Relaxed structures: V3Ge

A uniaxial stress strained V3Ge along [001]. Positive strain is tensile. The atoms and the rest of the lattice relaxed, so that the only stress is the imposed one.

V3Ge (Pm-3n), relaxed in PBE (VASP):
{"group": "Pm-3n", "cell": {"a": 4.764}, "sites": [["Ge", "2a", 0, 0, 0], ["V", "6c", 0, 0.5, 0.25]]}

V3Ge (Pm-3n), -0.75% uniaxial strain along [001], relaxed in PBE (VASP):
{"group": "P4_2/mmc", "cell": {"a": 4.778, "c": 4.729}, "sites": [["Ge", "2c", 0, 0.5, 0], ["V", "2e", 0, 0, 0.25], ["V", "4k", 0.2525, 0.5, 0.5]]}

V3Ge (Pm-3n), +0.75% uniaxial strain along [001], relaxed in PBE (VASP):
{"group": "P4_2/mmc", "cell": {"a": 4.751, "c": 4.8}, "sites": [["Ge", "2c", 0, 0.5, 0], ["V", "2e", 0, 0, 0.25], ["V", "4k", 0.2475, 0.5, 0.5]]}

V3Ge (Pm-3n), +1.5% uniaxial strain along [001], relaxed in PBE (VASP):
{"group": "P4_2/mmc", "cell": {"a": 4.739, "c": 4.836}, "sites": [["Ge", "2c", 0, 0.5, 0], ["V", "2e", 0, 0, 0.25], ["V", "4k", 0.2454, 0.5, 0.5]]}

V3Ge (Pm-3n), +1.5% uniaxial strain along [001], other dimensions held, relaxed in PBE (VASP):
{"group": "P4_2/mmc", "cell": {"a": 4.764, "c": 4.836}, "sites": [["Ge", "2c", 0, 0.5, 0], ["V", "2e", 0, 0, 0.25], ["V", "4k", 0.2465, 0.5, 0.5]]}
